Computed properties of Sr2ZnTeO6 (C2/m)

Sr2ZnTeO6 was modelled from Sr2MgTeO6 (C2/m) by replacing Mg by Zn.

We optimised the atoms and lattice with plane-wave PBEsol in VASP, keeping the symmetry. We then ran the hybrid PBE0@PBE (GPAW) on the result. For comparison we relaxed it with the machine-learned potential SevenNet-0+D3(BJ).

Computing times, on virtual CPUs of a shared server
Method | k-points | One run
PBEsol (VASP) | 5×5×5 | not given
PBE0@PBE (GPAW) | 3×3×3 | 4.7 min on 2 CPUs
SevenNet-0+D3(BJ) | n/a | under 1 s on 1 CPU
One run is the wall time to compute the 10-atom cell from scratch, at fixed geometry with those k-points, plus any analysis of its bands, orbitals and charges, which differs between methods.

Spin-orbit coupling is left out of the properties listed below, though the crystal holds Te.

Property | Method and value
Band gap (eV) | PBEsol gives 1.68, PBE0@PBE gives 3.95
Formation energy (eV/atom) | PBEsol gives −2.122, SevenNet-0+D3(BJ) gives −2.147
Volume per atom (Å³) | PBEsol gives 12.57, SevenNet-0+D3(BJ) gives 12.73
Bulk modulus (GPa) | SevenNet-0+D3(BJ) gives 122
Harmonic-mean electron mass (m_e) | PBEsol gives 0.384

In PBEsol the valence edge is mainly O p; the conduction edge is mainly O p, Te s and Zn s.

The measured band gap is 4.14 eV at 298 K (Alias et al., 2021; one of 2 reports), while PBE0@PBE gives 3.95 eV.

At 0 K, SevenNet-0+D3(BJ) finds it unstable, with imaginary vibration in a supercell of 80 atoms (down to 54i cm⁻¹).

The crystal is monoclinic (C2/m). Its primitive cell in extended XYZ format, in Å:
10
Lattice="4.852 -2.8024 -0.0186 4.852 2.8024 -0.0186 -3.2854 0 4.6347" pbc="T T T"
O 0.228 0 3.212
O 6.19 0 1.386
O 2.572 -1.36 3.668
O 3.846 -1.36 0.929
O 3.846 1.36 0.929
O 2.572 1.36 3.668
Zn -1.643 0 2.317
Sr 4.8 0 3.467
Sr 1.619 0 1.131
Te 4.852 0 -0.019

Sr has 5 O at 2.50 to 2.62 Å; Zn has 6 O at 2.07 to 2.09 Å; Te has 6 O at 1.94 Å.